Relaxed structures: In2Ga3AlN6

One point defect at a time was put into In2Ga3AlN6: Al-on-Ga antisite (site 2 of 3); Al interstitial. The perfect cell has 36 atoms. Its lattice was held, and the atoms relaxed.

In2Ga3AlN6 (Cm), relaxed in PBE (Quantum ESPRESSO):
{"group": "Cm", "cell": {"a": 12.282, "b": 3.305, "c": 7.861, "beta": 105.0}, "sites": [["Al", "2a", 0.4485, 0, 0.8912], ["Ga", "2a", 0.0495, 0, 0.6088], ["Ga", "2a", 0.1053, 0, 0.2235], ["Ga", "2a", 0.3936, 0, 0.2744], ["In", "2a", 0.2221, 0.5, 0.9485], ["In", "2a", 0.2784, 0.5, 0.552], ["N", "2a", 0.0134, 0.5, 0.1418], ["N", "2a", 0.0585, 0.5, 0.7552], ["N", "2a", 0.1662, 0, 0.4802], ["N", "2a", 0.2381, 0, 0.1245], ["N", "2a", 0.3653, 0.5, 0.8323], ["N", "2a", 0.4109, 0.5, 0.4176]]}

A neutral Al-on-Ga antisite (site 2 of 3) in In2Ga3AlN6 (Cm), 36-atom cell, relaxed in PBE (Quantum ESPRESSO):
36
Lattice="2.0562 0 -7.5876 -6.1409 4.9574 -0.0179 6.1409 4.9574 0.0179" pbc="T T T"
N -1.414 4.958 -6.653
N 4.721 3.305 -6.628
N 4.727 6.609 -6.635
N 1.932 1.653 -6.513
N 1.932 4.956 -6.513
N 1.93 8.262 -6.51
Ga 2.886 3.305 -5.874
Ga -3.249 4.958 -5.906
Ga 2.891 6.609 -5.888
Ga 0.188 1.657 -5.503
Ga 0.188 4.953 -5.503
Ga 0.186 8.262 -5.508
N 0.138 3.305 -4.39
N 6.239 4.957 -4.401
N 0.098 6.611 -4.419
N -3.028 4.956 -3.956
N 3.062 3.305 -3.91
N 3.113 6.611 -3.938
In -1.792 3.305 -3.411
In 4.33 4.948 -3.39
In -1.811 6.619 -3.408
Al 1.409 3.305 -2.97
Ga -4.729 4.967 -2.984
Ga 1.412 6.601 -2.966
N 1.226 1.698 -1.885
N 1.226 4.912 -1.885
N 1.224 8.262 -1.856
N -1.31 3.305 -1.279
N 4.835 4.96 -1.261
N -1.306 6.608 -1.279
Al -0.401 1.657 -0.835
Al -0.401 4.952 -0.835
Al -0.408 8.262 -0.828
In -3.304 3.305 -0.402
In 2.83 4.953 -0.386
In -3.311 6.614 -0.404

A neutral Al interstitial in In2Ga3AlN6 (Cm), 36-atom cell, relaxed in PBE (Quantum ESPRESSO):
37
Lattice="2.0562 0 -7.5876 -6.1409 4.9574 -0.0179 6.1409 4.9574 0.0179" pbc="T T T"
Al 3.767 4.957 -7.328
N -1.413 4.957 -6.698
N 1.866 1.607 -6.568
N 1.961 4.957 -6.561
N 1.866 8.308 -6.568
N 4.512 3.384 -6.509
N 4.512 6.53 -6.509
Ga -3.263 4.957 -5.909
Ga 2.715 3.147 -5.734
Ga 2.715 6.768 -5.734
Ga 0.128 1.634 -5.553
Ga 0.128 8.281 -5.553
Ga 0.121 4.957 -5.482
N 6.361 4.957 -4.498
N 0.117 3.293 -4.428
N 0.117 6.622 -4.428
N -3.058 4.957 -3.963
N 3.078 3.343 -3.865
N 3.078 6.572 -3.865
In 4.434 4.957 -3.697
In -1.835 3.307 -3.395
In -1.835 6.608 -3.395
Ga 1.403 3.386 -2.89
Ga -4.779 4.957 -2.897
Ga 1.403 6.528 -2.89
N 1.419 1.766 -1.852
N 1.419 8.149 -1.852
N 1.047 4.957 -1.709
N 5.618 4.957 -1.71
N -1.32 3.244 -1.278
N -1.32 6.671 -1.278
In 3.731 4.957 -0.951
Al -0.195 1.732 -0.904
Al -0.629 4.957 -0.877
Al -0.195 8.183 -0.904
In -3.265 3.178 -0.328
In -3.265 6.737 -0.328
